Relaxed structures: Sn2SSe2Te

In Sn2SSe2Te, every Sn atom was replaced by V, Zr or Hf. Each began in the structure of Sn2SSe2Te, and the atoms and the lattice relaxed within its symmetry.

Sn2SSe2Te (P3m1), relaxed in r2SCAN+D3(BJ) (our DFT code):
{"group": "P3m1", "cell": {"a": 3.854, "c": 12.472}, "sites": [["S", "1b", "1/3", "2/3", 0.2577], ["Se", "1a", 0, 0, 0.4917], ["Se", "1c", "2/3", "1/3", 0.743], ["Sn", "1b", "1/3", "2/3", 0.6168], ["Sn", "1c", "2/3", "1/3", 0.1442], ["Te", "1a", 0, 0, 0.9967]]}

Sn2SSe2Te (P3m1), relaxed in rVV10 (our DFT code):
{"group": "P3m1", "cell": {"a": 3.948, "c": 12.176}, "sites": [["S", "1b", "1/3", "2/3", 0.2649], ["Se", "1a", 0, 0, 0.4846], ["Se", "1c", "2/3", "1/3", 0.7502], ["Sn", "1b", "1/3", "2/3", 0.6166], ["Sn", "1c", "2/3", "1/3", 0.1464], ["Te", "1a", 0, 0, 0.9873]]}

Sn2SSe2Te (P3m1), relaxed in LDA (VASP):
{"group": "P3m1", "cell": {"a": 3.82, "c": 11.761}, "sites": [["S", "1b", "1/3", "2/3", 0.2667], ["Se", "1a", 0, 0, 0.483], ["Se", "1c", "2/3", "1/3", 0.753], ["Sn", "1b", "1/3", "2/3", 0.6171], ["Sn", "1c", "2/3", "1/3", 0.1458], ["Te", "1a", 0, 0, 0.9844]]}

Sn2SSe2Te (P3m1), relaxed in HSE06+D3(BJ) (our DFT code):
{"group": "P3m1", "cell": {"a": 3.81, "c": 11.905}, "sites": [["S", "1b", "1/3", "2/3", 0.2609], ["Se", "1a", 0, 0, 0.4878], ["Se", "1c", "2/3", "1/3", 0.7495], ["Sn", "1b", "1/3", "2/3", 0.618], ["Sn", "1c", "2/3", "1/3", 0.1431], ["Te", "1a", 0, 0, 0.9908]]}

Sn2SSe2Te (P3m1), relaxed in rev-vdW-DF2 (CP2K):
{"group": "P3m1", "cell": {"a": 3.958, "c": 12.045}, "sites": [["S", "1b", "1/3", "2/3", 0.2674], ["Se", "1a", 0, 0, 0.4818], ["Se", "1c", "2/3", "1/3", 0.7496], ["Sn", "1b", "1/3", "2/3", 0.6148], ["Sn", "1c", "2/3", "1/3", 0.1466], ["Te", "1a", 0, 0, 0.9898]]}

V2SSe2Te (P3m1), spin-polarized, relaxed in r2SCAN+D3(BJ) (our DFT code):
{"group": "P3m1", "cell": {"a": 3.425, "c": 12.52}, "sites": [["S", "1b", "1/3", "2/3", 0.2521], ["Se", "1a", 0, 0, 0.4932], ["Se", "1c", "2/3", "1/3", 0.7363], ["Te", "1a", 0, 0, 0.9999], ["V", "1b", "1/3", "2/3", 0.6148], ["V", "1c", "2/3", "1/3", 0.1537]]}

V2SSe2Te (P3m1), spin-polarized, relaxed in rVV10 (our DFT code):
{"group": "P3m1", "cell": {"a": 3.463, "c": 12.574}, "sites": [["S", "1b", "1/3", "2/3", 0.2519], ["Se", "1a", 0, 0, 0.4912], ["Se", "1c", "2/3", "1/3", 0.7379], ["Te", "1a", 0, 0, 0.0009], ["V", "1b", "1/3", "2/3", 0.6147], ["V", "1c", "2/3", "1/3", 0.1534]]}

V2SSe2Te (P3m1), spin-polarized, relaxed in LDA (VASP) (doubtful):
{"group": "P3m1", "cell": {"a": 3.284, "c": 12.229}, "sites": [["S", "1b", "1/3", "2/3", 0.2568], ["Se", "1a", 0, 0, 0.4875], ["Se", "1c", "2/3", "1/3", 0.7412], ["Te", "1a", 0, 0, 0.9981], ["V", "1b", "1/3", "2/3", 0.6148], ["V", "1c", "2/3", "1/3", 0.1517]]}

V2SSe2Te (P3m1), spin-polarized, relaxed in HSE06+D3(BJ) (our DFT code):
{"group": "P3m1", "cell": {"a": 3.375, "c": 12.16}, "sites": [["S", "1b", "1/3", "2/3", 0.2567], ["Se", "1a", 0, 0, 0.4912], ["Se", "1c", "2/3", "1/3", 0.7398], ["Te", "1a", 0, 0, 0.9915], ["V", "1b", "1/3", "2/3", 0.6156], ["V", "1c", "2/3", "1/3", 0.1552]]}

Zr2SSe2Te (P3m1), relaxed in r2SCAN+D3(BJ) (our DFT code):
{"group": "P3m1", "cell": {"a": 3.804, "c": 12.66}, "sites": [["S", "1b", "1/3", "2/3", 0.2507], ["Se", "1a", 0, 0, 0.4943], ["Se", "1c", "2/3", "1/3", 0.7409], ["Te", "1a", 0, 0, 0.9977], ["Zr", "1b", "1/3", "2/3", 0.6176], ["Zr", "1c", "2/3", "1/3", 0.1488]]}

Zr2SSe2Te (P3m1), relaxed in rVV10 (our DFT code):
{"group": "P3m1", "cell": {"a": 3.838, "c": 12.67}, "sites": [["S", "1b", "1/3", "2/3", 0.2522], ["Se", "1a", 0, 0, 0.4919], ["Se", "1c", "2/3", "1/3", 0.7432], ["Te", "1a", 0, 0, 0.9955], ["Zr", "1b", "1/3", "2/3", 0.6175], ["Zr", "1c", "2/3", "1/3", 0.1497]]}

Zr2SSe2Te (P3m1), relaxed in LDA (VASP):
{"group": "P3m1", "cell": {"a": 3.711, "c": 12.337}, "sites": [["S", "1b", "1/3", "2/3", 0.2544], ["Se", "1a", 0, 0, 0.4904], ["Se", "1c", "2/3", "1/3", 0.7471], ["Te", "1a", 0, 0, 0.9908], ["Zr", "1b", "1/3", "2/3", 0.6187], ["Zr", "1c", "2/3", "1/3", 0.1484]]}

Zr2SSe2Te (P3m1), relaxed in HSE06+D3(BJ) (our DFT code):
{"group": "P3m1", "cell": {"a": 3.738, "c": 12.175}, "sites": [["S", "1b", "1/3", "2/3", 0.2553], ["Se", "1a", 0, 0, 0.4895], ["Se", "1c", "2/3", "1/3", 0.7477], ["Te", "1a", 0, 0, 0.9911], ["Zr", "1b", "1/3", "2/3", 0.6185], ["Zr", "1c", "2/3", "1/3", 0.1479]]}

Hf2SSe2Te (P3m1), relaxed in r2SCAN+D3(BJ) (our DFT code):
{"group": "P3m1", "cell": {"a": 3.771, "c": 12.701}, "sites": [["Hf", "1b", "1/3", "2/3", 0.6176], ["Hf", "1c", "2/3", "1/3", 0.1479], ["S", "1b", "1/3", "2/3", 0.2497], ["Se", "1a", 0, 0, 0.4956], ["Se", "1c", "2/3", "1/3", 0.7396], ["Te", "1a", 0, 0, 0.9995]]}

Hf2SSe2Te (P3m1), relaxed in rVV10 (our DFT code):
{"group": "P3m1", "cell": {"a": 3.812, "c": 12.684}, "sites": [["Hf", "1b", "1/3", "2/3", 0.6174], ["Hf", "1c", "2/3", "1/3", 0.1489], ["S", "1b", "1/3", "2/3", 0.2516], ["Se", "1a", 0, 0, 0.4928], ["Se", "1c", "2/3", "1/3", 0.7422], ["Te", "1a", 0, 0, 0.9971]]}

Hf2SSe2Te (P3m1), relaxed in LDA (VASP):
{"group": "P3m1", "cell": {"a": 3.676, "c": 12.381}, "sites": [["Hf", "1b", "1/3", "2/3", 0.6185], ["Hf", "1c", "2/3", "1/3", 0.1481], ["S", "1b", "1/3", "2/3", 0.2535], ["Se", "1a", 0, 0, 0.4917], ["Se", "1c", "2/3", "1/3", 0.7452], ["Te", "1a", 0, 0, 0.9929]]}

Hf2SSe2Te (P3m1), relaxed in HSE06+D3(BJ) (our DFT code):
{"group": "P3m1", "cell": {"a": 3.724, "c": 12.222}, "sites": [["Hf", "1b", "1/3", "2/3", 0.6186], ["Hf", "1c", "2/3", "1/3", 0.147], ["S", "1b", "1/3", "2/3", 0.2544], ["Se", "1a", 0, 0, 0.4908], ["Se", "1c", "2/3", "1/3", 0.7465], ["Te", "1a", 0, 0, 0.9928]]}

Hf2SSe2Te (P3m1), relaxed in rev-vdW-DF2 (CP2K):
{"group": "P3m1", "cell": {"a": 3.769, "c": 12.693}, "sites": [["Hf", "1b", "1/3", "2/3", 0.6179], ["Hf", "1c", "2/3", "1/3", 0.1478], ["S", "1b", "1/3", "2/3", 0.2509], ["Se", "1a", 0, 0, 0.4938], ["Se", "1c", "2/3", "1/3", 0.7423], ["Te", "1a", 0, 0, 0.9974]]}

Zr2SSe2Te (P3m1), held on the lattice of Sn2SSe2Te, relaxed in r2SCAN+D3(BJ) (our DFT code):
{"group": "P3m1", "cell": {"a": 3.854, "c": 12.469}, "sites": [["S", "1b", "1/3", "2/3", 0.2504], ["Se", "1a", 0, 0, 0.4945], ["Se", "1c", "2/3", "1/3", 0.7407], ["Te", "1a", 0, 0, 0.9976], ["Zr", "1b", "1/3", "2/3", 0.6176], ["Zr", "1c", "2/3", "1/3", 0.1492]]}

Zr2SSe2Te (P3m1), held on the lattice of Sn2SSe2Te, relaxed in rVV10 (our DFT code):
{"group": "P3m1", "cell": {"a": 3.948, "c": 12.177}, "sites": [["S", "1b", "1/3", "2/3", 0.2519], ["Se", "1a", 0, 0, 0.4915], ["Se", "1c", "2/3", "1/3", 0.7434], ["Te", "1a", 0, 0, 0.9948], ["Zr", "1b", "1/3", "2/3", 0.6173], ["Zr", "1c", "2/3", "1/3", 0.1511]]}

Zr2SSe2Te (P3m1), held on the lattice of Sn2SSe2Te, relaxed in LDA (VASP):
{"group": "P3m1", "cell": {"a": 3.82, "c": 11.762}, "sites": [["S", "1b", "1/3", "2/3", 0.2545], ["Se", "1a", 0, 0, 0.4891], ["Se", "1c", "2/3", "1/3", 0.7477], ["Te", "1a", 0, 0, 0.9903], ["Zr", "1b", "1/3", "2/3", 0.6182], ["Zr", "1c", "2/3", "1/3", 0.1502]]}

Zr2SSe2Te (P3m1), held on the lattice of Sn2SSe2Te, relaxed in HSE06+D3(BJ) (our DFT code):
{"group": "P3m1", "cell": {"a": 3.81, "c": 11.905}, "sites": [["S", "1b", "1/3", "2/3", 0.2547], ["Se", "1a", 0, 0, 0.4898], ["Se", "1c", "2/3", "1/3", 0.7473], ["Te", "1a", 0, 0, 0.9913], ["Zr", "1b", "1/3", "2/3", 0.6184], ["Zr", "1c", "2/3", "1/3", 0.1484]]}
